Crystal record: LaY5Al4 (P4/mmm)

The starting structure is a calculated one from the Alexandria database (agm006035827).

How was it computed?
We optimised the atoms and lattice with plane-wave r2SCAN in our DFT code, keeping the symmetry. We then ran the hybrid HSE06 (our DFT code) on the result. For comparison we relaxed it with PBEsol (our DFT code) and the machine-learned potential MACE-MPA-0.

Computing times, on virtual CPUs of a shared AMD EPYC server
Method | k-points | One run
r2SCAN (our DFT code) | 9×9×2 | 47 s on 1 CPU
r2SCAN (VASP) | 9×9×2 | not given
PBEsol (our DFT code) | 9×9×2 | 29 s on 1 CPU
MGGAC (VASP) | 9×9×2 | not given
r2SCAN+rVV10 (our DFT code) | 9×9×2 | 30 s on 1 CPU
HSE06 (our DFT code) | 9×9×2 | 50 s on 6 CPUs
HSE12 (our DFT code) | 9×9×2 | 57 s on 6 CPUs
MACE-MPA-0 | n/a | under 1 s on 1 CPU
One run is the wall time to compute the 10-atom cell from scratch, at fixed geometry with those k-points, plus any analysis of its bands, orbitals and charges, which differs between methods.

HSE06 tends to make a metal's bands too wide and its moments too large, so a GGA is often nearer to measurement. The density of states is a broadened average over interpolated bands, and can be 20% or more from the value at the Fermi level itself.

Where are the atoms?
data_LaY5Al4
_symmetry_space_group_name_H-M 'P4/mmm'
_symmetry_Int_Tables_number 123
_cell_length_a 3.586
_cell_length_b 3.586
_cell_length_c 20.158
_cell_angle_alpha 90
_cell_angle_beta 90
_cell_angle_gamma 90
loop_
_atom_site_label
_atom_site_fract_x
_atom_site_fract_y
_atom_site_fract_z
Al1 0 0 0.2281
Al2 0 0 0.4099
Y1 0.5 0.5 0.5
Y2 0.5 0.5 0.1389
Y3 0.5 0.5 0.32
La1 0 0 0

What does the calculation predict?
Property | r2SCAN | HSE06 | PBEsol | MACE-MPA-0
Formation energy (eV/atom) | −0.370 | n/a | −0.348 | −0.335
Volume per atom (Å³) | 25.92 | n/a | 24.71 | 26.10
Bulk modulus (GPa) | n/a | n/a | 53 | 55
Density of states at E_F (states/eV per atom) | 0.58 | 0.48 | 0.63 | n/a
Shear modulus (GPa) | n/a | n/a | 34 | 33
Debye temperature from elasticity (K) | n/a | n/a | 307 | 307
Highest phonon at Γ (cm⁻¹) | n/a | n/a | 238 | 228

It has no band gap in r2SCAN. It has none in HSE06 or HSE12 either.

What is known of its stability?
At 0 K, PBEsol finds no imaginary vibration at the zone centre.